Relaxed structures: In2GaAl3N6

In In2GaAl3N6, every N atom was replaced by P, As or Sb. Each began in the structure of In2GaAl3N6, and the atoms and the lattice relaxed within its symmetry.

In2GaAl3P6 (Cm), relaxed in PBE (VASP):
{"group": "Cm", "cell": {"a": 14.834, "b": 3.985, "c": 9.51, "beta": 105.64}, "sites": [["Al", "2a", 0.1143, 0.5, 0.7216], ["Al", "2a", 0.2788, 0, 0.0491], ["Al", "2a", 0.3874, 0.5, 0.7765], ["Ga", "2a", 0.2229, 0, 0.4472], ["In", "2a", 0.0594, 0.5, 0.1052], ["In", "2a", 0.4425, 0.5, 0.394], ["P", "2a", 0.0188, 0, 0.6705], ["P", "2a", 0.0756, 0, 0.2734], ["P", "2a", 0.1896, 0.5, 0.9759], ["P", "2a", 0.2373, 0.5, 0.5966], ["P", "2a", 0.3361, 0, 0.3095], ["P", "2a", 0.3972, 0, 0.9205]]}

In2GaAl3As6 (Cm), relaxed in PBE (VASP):
{"group": "Cm", "cell": {"a": 15.441, "b": 4.148, "c": 9.9, "beta": 105.7}, "sites": [["Al", "2a", 0.1142, 0.5, 0.7214], ["Al", "2a", 0.2788, 0, 0.0493], ["Al", "2a", 0.3876, 0.5, 0.7766], ["As", "2a", 0.0186, 0, 0.6699], ["As", "2a", 0.0751, 0, 0.2726], ["As", "2a", 0.1892, 0.5, 0.9763], ["As", "2a", 0.2373, 0.5, 0.5967], ["As", "2a", 0.3369, 0, 0.3098], ["As", "2a", 0.3975, 0, 0.9209], ["Ga", "2a", 0.2229, 0, 0.4469], ["In", "2a", 0.0593, 0.5, 0.1053], ["In", "2a", 0.4426, 0.5, 0.3941]]}

In2GaAl3Sb6 (Cm), relaxed in PBE (VASP):
{"group": "Cm", "cell": {"a": 16.689, "b": 4.487, "c": 10.702, "beta": 105.8}, "sites": [["Al", "2a", 0.1139, 0.5, 0.7205], ["Al", "2a", 0.2788, 0, 0.0508], ["Al", "2a", 0.3878, 0.5, 0.7765], ["Ga", "2a", 0.2229, 0, 0.4465], ["In", "2a", 0.0592, 0.5, 0.1064], ["In", "2a", 0.4431, 0.5, 0.393], ["Sb", "2a", 0.0178, 0, 0.6666], ["Sb", "2a", 0.0745, 0, 0.2713], ["Sb", "2a", 0.1878, 0.5, 0.9777], ["Sb", "2a", 0.2371, 0.5, 0.5954], ["Sb", "2a", 0.3386, 0, 0.3124], ["Sb", "2a", 0.3986, 0, 0.9229]]}
